Computed properties of KGeVCl6 (P312)

The starting structure is a calculated one from the Alexandria database (agm005092424).

The geometry is from HSE06 (our DFT code, 420 eV cutoff) under symmetry constraints. Values from r2SCAN (our DFT code) and the machine-learned potential PET-OMat-S follow a separate relaxation.

Computing times, on virtual CPUs of a shared AMD EPYC server
Method | k-points | One run
HSE06 (our DFT code) | 4×4×4 | 1.7 min on 4 CPUs
r2SCAN (our DFT code) | 4×4×4 | 68 s on 1 CPU
r2SCAN+rVV10 (our DFT code) | 4×4×4 | 57 s on 1 CPU
TASK (VASP) | 4×4×4 | not given
sX-LDA (VASP) | 3×3×2 | not given
PET-OMat-S | n/a | under 1 s on 1 CPU
PBEsol+DMFT (w2dynamics) | 6×6×6 | not given
One run is the wall time to compute the 9-atom cell from scratch, at fixed geometry with those k-points, plus any analysis of its bands, orbitals and charges, which differs between methods. DMFT's k-points and times are for primitive cells, which can have fewer atoms, and one run covers its bands and all the iterations of its loop.

Bulk KGeVCl6 was computed with parallel spins. At its relaxed geometry under PBEsol, the lower of two antiparallel starts ends within 15 meV per magnetic atom, so the true order is left open.

Band gap (eV): HSE06 gives 2.16, r2SCAN gives 0.32
Formation energy (eV/atom): HSE06 gives −1.500, r2SCAN gives −1.517, PET-OMat-S gives −1.458
Spin moment per atom (μB): HSE06 gives 0.22, r2SCAN gives 0.22
Volume per atom (Å³): HSE06 gives 29.14, r2SCAN gives 27.93, PET-OMat-S gives 29.30
Bulk modulus (GPa): PET-OMat-S gives 16
Shear modulus (GPa): PET-OMat-S gives 6

Dynamical mean-field theory (PBEsol+DMFT in w2dynamics; U = 5.8 eV and J = 0.64 eV on V d; a static U of 4 eV on Cl p) describes the paramagnet at 600 K. Such results depend on U and J, and a gap is typically 0.6 eV off. The paramagnet is an insulator, whose states are 76% V d just below the gap and 88% just above. It has a gap of about 0.9 eV and unscreened d moments of up to 2.0 μB.

At 0 K, PBEsol in our DFT code finds no imaginary vibration at the zone centre.

data_KGeVCl6
_symmetry_space_group_name_H-M 'P312'
_symmetry_Int_Tables_number 149
_cell_length_a 6.635
_cell_length_b 6.635
_cell_length_c 6.879
_cell_angle_alpha 90
_cell_angle_beta 90
_cell_angle_gamma 120
loop_
_atom_site_label
_atom_site_fract_x
_atom_site_fract_y
_atom_site_fract_z
Cl1 0.6499 0.031 0.2988
K1 0 0 0
V1 0.6667 0.3333 0.5
Ge1 0.3333 0.6667 0.5

K has 6 Cl at 3.18 Å; V has 6 Cl at 2.39 Å; Ge has 6 Cl at 2.66 Å.